Relaxed structures: HfO2

The amount of Nb in HfO2 was varied, by putting it in place of one Hf atom in cells of 24 and 12 atoms. In each cell the atoms and the lattice relaxed.

Nb substituting for Hf in HfO2 (Pca21), 12.5% Nb, spin-polarized, relaxed in PBEsol (VASP):
24
Lattice="0.007 4.9828 5.0157 -0.0012 -4.9882 5.0211 5.192 -4.9812 0.0057" pbc="T T T"
O 4.493 -5.302 1.926
O 3.834 -2.72 2.464
O 1.233 -2.28 2.465
Hf 5.018 -6.319 3.737
Hf 2.431 -3.65 3.735
Hf 5.022 -1.337 3.716
Hf 2.424 1.333 3.713
O 3.281 -5.346 4.436
O 0.673 -4.617 4.445
O 3.279 -0.374 4.4
O 0.696 0.349 4.436
O 3.965 -7.711 4.973
O 3.977 -2.695 4.972
O 1.368 -2.283 4.973
O 1.381 2.699 4.963
Hf 2.782 -6.342 6.24
Nb 0.2 -3.657 6.222
Hf 2.781 -1.322 6.228
Hf 0.179 1.337 6.235
O 4.495 -5.334 6.943
O 1.903 -4.619 6.912
O 1.898 0.349 6.951
O 3.828 -2.678 7.48
O 1.228 -2.306 7.467

Nb substituting for Hf in HfO2 (Pca21), 25% Nb, spin-polarized, relaxed in PBEsol (VASP):
12
Lattice="0.0012 4.9806 -0.0069 0.0085 -0.0069 5.0103 5.1858 0.0012 0.0088" pbc="T T T"
Nb 0.202 1.334 1.204
Hf 2.78 3.643 1.204
O 1.887 0.344 1.93
O 4.491 4.664 1.915
O 1.229 2.685 2.429
O 3.829 2.292 2.454
Hf 2.427 1.324 3.717
Hf 5.018 3.638 3.715
O 3.283 4.604 4.404
O 0.691 0.355 4.473
O 1.372 2.703 4.941
O 3.976 2.254 4.962
